NaLaZn4P4 (P2/m)

This crystal was derived from NaLaCd4P4 (P2/m; itself made from CaCd2As2 by substitution) by replacing Cd by Zn.

How was it computed?
We optimised the atoms and lattice with plane-wave PBEsol in VASP, keeping the symmetry. We then ran the hybrid HSE06@PBE (GPAW) on the result. For comparison we relaxed it with the machine-learned potential PET-MAD-S 1.6.

Computing times, on virtual CPUs of a shared server
Method | k-points | One run
PBEsol (VASP) | 4×6×3 | not given
HSE06@PBE (GPAW) | 2×3×2 | 2.4 min on 2 CPUs
PET-MAD-S 1.6 | n/a | under 1 s on 1 CPU
One run is the wall time to compute the 10-atom cell from scratch, at fixed geometry with those k-points, plus any analysis of its bands, orbitals and charges, which differs between methods.

The formation energy's elemental references include orthorhombic P.

Where are the atoms?
The crystal is monoclinic (P2/m). Its primitive cell in POSCAR format:
NaLaZn4P4
1.0
6.8674 0 -0.0071
0 4.0179 0
-0.0105 0 6.908
Na P Zn La
1 4 4 1
Direct
0 0 0
0.7355 0 0.6664
0.2691 0.5 0.8321
0.7309 0.5 0.1679
0.2645 0 0.3336
0.3677 0 0.6703
0.6315 0.5 0.8361
0.3685 0.5 0.1639
0.6323 0 0.3297
0 0.5 0.5

La has 6 P at 2.94 Å.

What does the calculation predict?
Property | Method and value
Band gap (eV) | PBEsol gives 0.41, HSE06@PBE gives 1.04
Formation energy (eV/atom) | PBEsol gives −0.597, PET-MAD-S 1.6 gives −0.750
Volume per atom (Å³) | PBEsol gives 19.06, PET-MAD-S 1.6 gives 19.64
Bulk modulus (GPa) | PET-MAD-S 1.6 gives 66
Harmonic-mean electron mass (m_e) | PBEsol gives 0.273
Harmonic-mean hole mass (m_e) | PBEsol gives 0.28

In PBEsol the gap is direct; the valence edge is mainly P p.

What is known of its stability?
At 0 K, PET-MAD-S 1.6 finds no imaginary vibration in a supercell of 80 atoms.